Relaxed structures: AuIn

Films of AuIn with (110) faces were cut to different thicknesses. Each has the bulk's composition, and bare surfaces. The in-plane lattice was held at the bulk's, and all atoms relaxed.

The (110) surface of AuIn (P4/mmm), 5.3 Å film, relaxed in PBE (GPAW):
4
Lattice="2.9767 0 0 0 5.3407 0 0 0 15.6748" pbc="T T F"
In 1.488 0 6.507
Au 0 2.67 6.495
Au 0 0 9.18
In 1.488 2.67 9.168

The (110) surface of AuIn (P4/mmm), 8.0 Å film, relaxed in PBE (GPAW):
6
Lattice="2.9767 0 0 0 5.3407 0 0 0 18.3496" pbc="T T F"
In 1.488 0 6.485
Au 0 2.67 6.46
Au 0 0 9.175
In 1.488 2.67 9.175
In 1.488 0 11.864
Au 0 2.67 11.89

The (110) surface of AuIn (P4/mmm), 10.7 Å film, relaxed in PBE (GPAW):
8
Lattice="2.9767 0 0 0 5.3407 0 0 0 21.0244" pbc="T T F"
In 1.488 0 6.521
Au 0 2.67 6.49
In 1.488 2.67 9.145
Au 0 0 9.205
Au 0 2.67 11.82
In 1.488 0 11.879
Au 0 0 14.535
In 1.488 2.67 14.503

The (110) surface of AuIn (P4/mmm), 13.4 Å film, relaxed in PBE (GPAW):
10
Lattice="2.9767 0 0 0 5.3407 0 0 0 23.6993" pbc="T T F"
In 1.488 0 6.543
Au 0 2.67 6.477
Au 0 0 9.221
In 1.488 2.67 9.159
In 1.488 0 11.85
Au 0 2.67 11.85
Au 0 0 14.479
In 1.488 2.67 14.541
In 1.488 0 17.157
Au 0 2.67 17.222
